Relaxed structures from a DFT study of Pt on Ga's site in ZnInGaO4 (R3m)

They can include metastable forms and reference structures, such as a clean host or a free molecule. Learned potentials proposed many of the starting structures, and made any amorphous part.

A periodic cell (Ga8In9O36PtZn9, net moment 1 μB), relaxed in DD-RSH-CAM:
63
Lattice="-4.966 -8.6013 0 4.966 -8.6013 0 -1.6553 -4.7785 8.5883" pbc="T T T"
Zn 0.024 -11.485 0.053
O -0.056 -15.299 0.536
O 1.758 -12.485 0.525
O 3.287 -9.505 0.536
O -1.658 -12.442 0.558
O -3.319 -9.556 0.57
O 0.013 -9.55 0.558
O -1.658 -6.707 0.576
O 1.615 -6.67 0.566
O 0.014 -3.817 0.573
O -0.004 -17.202 2.508
Ga -0.089 -15.331 2.535
O 1.556 -14.533 2.501
O -1.695 -14.342 2.511
Pt 1.842 -12.532 2.519
Ga -1.646 -12.434 2.523
O -3.288 -11.465 2.517
O -0.032 -11.453 2.459
O 3.433 -11.286 2.49
Ga -3.312 -9.558 2.531
Ga 0.011 -9.564 2.523
Ga 3.299 -9.462 2.535
O -1.649 -8.625 2.513
O 1.639 -8.567 2.516
Ga -1.667 -6.729 2.53
Ga 1.613 -6.668 2.531
O -0.033 -5.717 2.524
Ga 0.027 -3.796 2.529
O -1.67 -18.12 4.506
O -3.325 -15.285 4.489
O -0.046 -15.302 4.508
O 1.743 -12.474 4.503
O -4.962 -12.416 4.471
O -1.643 -12.431 4.472
O -3.323 -9.552 4.477
O 0.009 -9.569 4.472
O -1.661 -6.702 4.471
In -3.304 -11.469 5.521
In -0.001 -11.471 5.512
In -1.654 -8.611 5.524
In -0.005 -5.732 5.529
In -0.012 -17.198 5.563
In 1.652 -14.365 5.553
In -1.665 -14.34 5.561
In 3.333 -11.454 5.558
In 1.653 -8.594 5.558
O -1.66 -16.246 6.639
O -3.315 -13.371 6.589
O 0.007 -13.361 6.569
O -4.96 -10.518 6.591
O -1.664 -10.51 6.577
O 1.64 -10.53 6.57
O -3.304 -7.648 6.591
O -0.01 -7.648 6.586
O -1.643 -4.788 6.584
Zn -4.951 -16.245 8.576
Zn -3.308 -13.397 8.58
Zn 3.304 -13.378 8.565
Zn -0.015 -13.347 8.558
Zn -4.99 -10.589 8.573
Zn -1.687 -10.498 8.566
Zn 1.617 -10.52 8.56
Zn -3.256 -7.588 8.576

A periodic cell (Ga8In9O36PtZn9, charge -1), relaxed in DD-RSH-CAM:
63
Lattice="-4.966 -8.6013 0 4.966 -8.6013 0 -1.6553 -4.7785 8.5883" pbc="T T T"
Zn -3.305 -11.467 0.007
Zn -1.656 -8.611 0.007
Zn -3.333 -5.818 0.001
Zn -1.597 -2.811 0
Zn 0.053 -11.501 0.166
O -0.072 -15.298 0.517
O -1.68 -12.465 0.532
O 1.811 -12.517 0.508
O 0.021 -9.52 0.532
O 3.279 -9.497 0.517
O -3.326 -9.551 0.575
O -1.637 -6.698 0.558
O 1.622 -6.674 0.551
O 0.014 -3.838 0.558
O -0.025 -17.19 2.503
Ga -0.111 -15.32 2.541
O 1.536 -14.592 2.478
O -1.706 -14.333 2.515
Pt 2.067 -12.664 2.508
Ga -1.692 -12.404 2.514
O -3.341 -11.462 2.505
O -0.218 -11.345 2.461
O 3.471 -11.24 2.483
Ga -3.326 -9.55 2.535
Ga -0.037 -9.538 2.514
Ga 3.278 -9.45 2.541
O -1.678 -8.581 2.504
O 1.627 -8.561 2.514
Ga -1.674 -6.67 2.525
Ga 1.626 -6.675 2.533
O 0.01 -5.741 2.539
Ga -0.027 -3.819 2.526
O -1.669 -18.106 4.524
O -3.306 -15.296 4.515
O -0.054 -15.308 4.524
O -1.675 -12.456 4.482
O 1.803 -12.512 4.5
O -4.957 -12.429 4.481
O -3.33 -9.548 4.478
O 0.016 -9.528 4.482
O -1.649 -6.698 4.479
In 0.015 -11.479 5.404
In -3.302 -11.472 5.523
In -1.649 -8.609 5.522
In 0.001 -5.737 5.533
In -0.014 -17.197 5.591
In 1.664 -14.365 5.553
In -1.662 -14.347 5.593
In 3.339 -11.464 5.552
In 1.66 -8.592 5.593
O 0.017 -13.344 6.545
O 1.631 -10.548 6.544
O -3.32 -13.372 6.602
O -4.958 -10.531 6.591
O -1.65 -10.517 6.551
O -3.292 -7.646 6.59
O -0.012 -7.643 6.602
O -1.626 -4.797 6.599
O -1.649 -16.252 6.69
Zn -0.013 -13.337 8.534
Zn -1.674 -10.504 8.537
Zn 1.609 -10.527 8.533
Zn 3.297 -13.375 8.571
